Eu3Pd5Si (Imma)

The starting structure is that of La3Pd5Si (Imma), with La replaced by Eu.

VASP relaxed the atoms and the lattice in PBE+U, with PBE PAW potentials (Si, Pd, Eu), a 520 eV cutoff, Gaussian smearing of 0.1 eV, U = 6 eV on Eu f and 5×5×5 k-points along the computed cell's own vectors. The spins are collinear and spin–orbit coupling is left out, so no moment has an orbital part. An atom's moment is the part within a sphere round it, so the atoms' moments needn't add up to the cell's. In a test, a search of spin orders like the one below ended with antiparallel spins for three in four known antiferromagnets, and with parallel ones for seven in eight ferromagnets.

Computing times, on virtual CPUs of a shared Intel Xeon server
Method | k-points | Work | Runs | Total CPU time
PBE+U (VASP) | 5×5×5 | 1 cell of 18 atoms, relaxed | 8 | 96 h
A total includes any relaxation, mostly from another method's geometry, and further runs for band edges, spin states, other properties or references, whose cells and meshes can differ.

The PBE+U formation energy is against the pure elements, each relaxed by the same method, and has no fitted corrections. In a test on known compounds, such values lay typically 0.05 eV per atom from measured enthalpies, and over 0.18 in one case of ten. It doesn't show whether the crystal is stable against other compounds.

The crystal is orthorhombic (Imma). Its 18-atom cell in extended XYZ format, in Å:
18
Lattice="-3.8418 6.5538 3.8221 3.8418 -6.5538 3.8221 3.8418 6.5538 -3.8221" pbc="T T T"
Si 3.842 3.277 -0.339
Si 0 3.277 4.162
Pd 1.476 5.071 3.339
Pd 1.476 1.483 3.339
Pd 1.476 -1.483 4.305
Pd -1.476 5.071 3.339
Pd 2.366 1.483 0.483
Pd 2.366 5.071 0.483
Pd 2.366 8.036 -0.483
Pd 5.318 1.483 0.483
Pd 1.921 -3.277 1.911
Pd 1.921 3.277 -1.911
Eu 0 0.677 5.965
Eu 3.842 -0.677 2.142
Eu 3.842 5.877 -2.142
Eu 0 3.277 1.02
Eu 0 7.231 1.68
Eu 3.842 3.277 2.802

Spin moments in μB, in the same order of atoms:
PBE+U: 0.00 0.00 0.00 0.00 0.00 0.00 0.00 0.00 0.00 0.00 0.00 0.00 6.74 6.74 6.74 6.73 6.74 6.73

Net spin moment of the 18-atom cell: PBE+U gives 43.02 μB
Formation energy: PBE+U gives −0.665 eV/atom
Volume: PBE+U gives 21.39 Å³ per atom

In PBE+U the state given has parallel spins, and no gap or one of under 0.1 eV. Its spins started with sizes of 7 μB on Eu. The crystal was first relaxed from a start with parallel spins, and two other patterns of signs were then tried at that geometry. The first state is the one given. The nearest other had antiparallel spins that don't cancel, with a net moment of 28.85 μB for this cell, and lay 3 meV per atom of Eu above it. So small a difference leaves the true order open. The relaxation kept the symmetry of the atoms and their starting spins. Any distortions of under 0.02 Å were then averaged out.